Crystal record: ZrMnB4 (P6/mmm)

This crystal was built from ZrTiB4 (P6/mmm) by replacing Ti by Mn.

Method
Our DFT code relaxed the cell in r2SCAN, with our DFT code's soft PAW datasets, plane waves to 500 eV, Gaussian smearing of 0.1 eV. A copy was also relaxed with the hybrid HSE06 (our DFT code), PBEsol (our DFT code) and the machine-learned potential PET-OMat-S.

Computing times, on virtual CPUs of a shared AMD EPYC server
Method | k-points | One run
r2SCAN (our DFT code) | 15×15×6 | 59 s on 1 CPU
PBEsol (our DFT code) | 15×15×6 | 33 s on 1 CPU
r2SCAN+SOC (VASP) | 15×15×6 | not given
rSCAN (VASP) | 15×15×6 | not given
OFR2 (VASP) | 15×15×6 | not given
HISS (our DFT code) | 12×12×5 | 60 s on 6 CPUs
HSE06 (our DFT code) | 12×12×5 | 43 s on 6 CPUs
RPA@PBEsol (VASP) | n/a | not given
PET-OMat-S | n/a | under 1 s on 1 CPU
PBEsol+DMFT (w2dynamics) | 24×24×10 | not given
One run is the wall time to compute the 6-atom cell from scratch, at fixed geometry with those k-points, plus any analysis of its bands, orbitals and charges, which differs between methods. The RPA's time for a cell covers about twenty starts of its program, on the primitive cell and several k-meshes, which count as one run. DMFT's k-points and times are for primitive cells, which can have fewer atoms, and one run covers its bands and all the iterations of its loop.

r2SCAN tends to overstate a metal's moments. The formation energy's elemental references include antiferromagnetic fcc Mn. HSE06 tends to make a metal's bands too wide and its moments too large, so a GGA is often nearer to measurement. The density of states is a broadened average over interpolated bands, and can be 20% or more from the value at the Fermi level itself. The spins were started parallel, and another order may lie lower.

Properties
Property | r2SCAN | HSE06 | PBEsol | PET-OMat-S
Formation energy (eV/atom) | −0.671 | −0.623 | −0.674 | −0.606
Spin moment per atom (μB) | 0.49 | 0.52 | 0.37 | n/a
Volume per atom (Å³) | 9.09 | 9.16 | 8.70 | 8.89
Bulk modulus (GPa) | 217 | 210 | 250 | 261
Density of states at E_F (states/eV per atom) | 0.14 | 0.07 | 0.28 | n/a
Shear modulus (GPa) | 189 | 195 | 210 | 191
Debye temperature from elasticity (K) | 897 | 912 | 940 | 903
Highest phonon at Γ (cm⁻¹) | n/a | 859 | 809 | 797

It has no band gap in r2SCAN. It has none in HISS or HSE06 either. Dynamical mean-field theory (PBEsol+DMFT in w2dynamics; U = 6 eV and J = 0.76 eV on Mn d) describes the paramagnet at 600 K. Such results depend on U and J. The paramagnet is a bad metal, in which d electrons of Mn scatter too strongly to form quasiparticles, so it has no mass enhancement. It has unscreened d moments of up to 2.1 μB.

Stability
At 0 K, PBEsol finds no imaginary vibration at the zone centre. The RPA's numerical error is about 5 meV per atom in a crystal with a clear gap and 15 in one without (40 in a magnetic metal), or at times three times that, so it doesn't resolve smaller differences. Its formation energies count from magnetic elements whose own energies can be 0.1 to 0.2 eV per atom off. In RPA@PBEsol (VASP), at the r2SCAN geometry and so with some strain energy, this crystal's formation energy from the elements is −0.643 eV/atom.

Structure
data_ZrMnB4
_symmetry_space_group_name_H-M 'P6/mmm'
_symmetry_Int_Tables_number 191
_cell_length_a 3.099
_cell_length_b 3.099
_cell_length_c 6.556
_cell_angle_alpha 90
_cell_angle_beta 90
_cell_angle_gamma 120
loop_
_atom_site_label
_atom_site_fract_x
_atom_site_fract_y
_atom_site_fract_z
B1 0.3333 0.6667 0.2707
Mn1 0 0 0.5
Zr1 0 0 0